Relaxed structures: TaWN2

Films of TaWN2 with (010) faces were cut to different thicknesses. Each has the bulk's composition, and bare surfaces. Indices refer to the conventional cell of the ordered crystal (Cm). On the hexagonal axes of the simpler crystal in which W and Ta aren't told apart, (010) is of the type {11-20}. The in-plane lattice was held at the bulk's, and all atoms relaxed.

TaWN2 (Cm), relaxed in PBEsol:
{"group": "Cm", "cell": {"a": 13.32, "b": 3.025, "c": 5.247, "beta": 112.55}, "sites": [["N", "2a", 0.0712, 0, 0.422], ["N", "2a", 0.0766, 0.5, 0.8857], ["N", "2a", 0.3234, 0.5, 0.4829], ["N", "2a", 0.3249, 0, 0.0005], ["Ta", "2a", 0.2332, 0, 0.5713], ["Ta", "2a", 0.4872, 0, 0.1429], ["W", "2a", 0.2332, 0.5, 0.0694], ["W", "2a", 0.4803, 0.5, 0.6554]]}

The (010) surface of TaWN2 (Cm), 4.5 Å film, relaxed in PBEsol:
24
Lattice="12.3002 0.0007 0 -0.059 5.2469 0 0 0 16.0246" pbc="T T F"
N 0.923 0.881 6.197
N 10.075 4.403 6.32
N 3.867 4.425 6.408
N 7.092 0.729 6.485
Ta 12.024 4.527 6.629
W 2.734 0.684 6.74
Ta 9.052 0.827 6.732
W 5.735 4.458 6.822
W 12.225 1.423 8.012
Ta 6.049 1.689 8.012
N 3.903 1.827 8.012
N 10.366 2.075 8.012
N 0.688 3.368 8.012
N 7.241 3.405 8.012
Ta 2.768 3.571 8.012
W 9.138 3.747 8.012
W 5.735 4.458 9.202
W 2.734 0.684 9.285
Ta 9.052 0.827 9.292
Ta 12.024 4.527 9.395
N 7.092 0.729 9.54
N 3.867 4.425 9.617
N 10.075 4.403 9.704
N 0.923 0.881 9.827

The (010) surface of TaWN2 (Cm), 7.6 Å film, relaxed in PBEsol:
40
Lattice="12.3002 0.0007 0 -0.059 5.2469 0 0 0 19.0492" pbc="T T F"
N 10.006 4.33 6.079
N 0.907 0.817 6.224
N 7.124 0.778 6.512
N 3.899 4.492 6.469
Ta 9.104 0.752 6.576
Ta 11.93 4.533 6.587
W 2.713 0.7 6.792
W 5.763 4.586 6.846
N 10.134 2.031 7.714
N 0.705 3.38 7.792
W 9.041 3.736 7.836
W 12.126 1.469 7.986
N 3.969 1.753 8.025
Ta 6.028 1.779 8.011
Ta 2.786 3.463 7.993
N 7.115 3.606 8.033
N 0.826 0.784 9.525
W 2.788 0.886 9.525
Ta 9.816 0.878 9.525
N 7.102 0.958 9.525
N 9.977 4.06 9.525
Ta 12.041 4.198 9.525
N 3.837 4.353 9.525
W 5.879 4.427 9.525
N 3.969 1.753 11.024
Ta 6.028 1.779 11.038
N 7.115 3.606 11.016
W 12.126 1.469 11.063
Ta 2.786 3.463 11.056
W 9.041 3.736 11.213
N 10.134 2.031 11.335
N 0.705 3.38 11.257
W 5.763 4.586 12.203
W 2.713 0.7 12.257
N 7.124 0.778 12.538
Ta 9.104 0.752 12.473
Ta 11.93 4.533 12.462
N 3.899 4.492 12.58
N 0.907 0.817 12.825
N 10.006 4.33 12.97
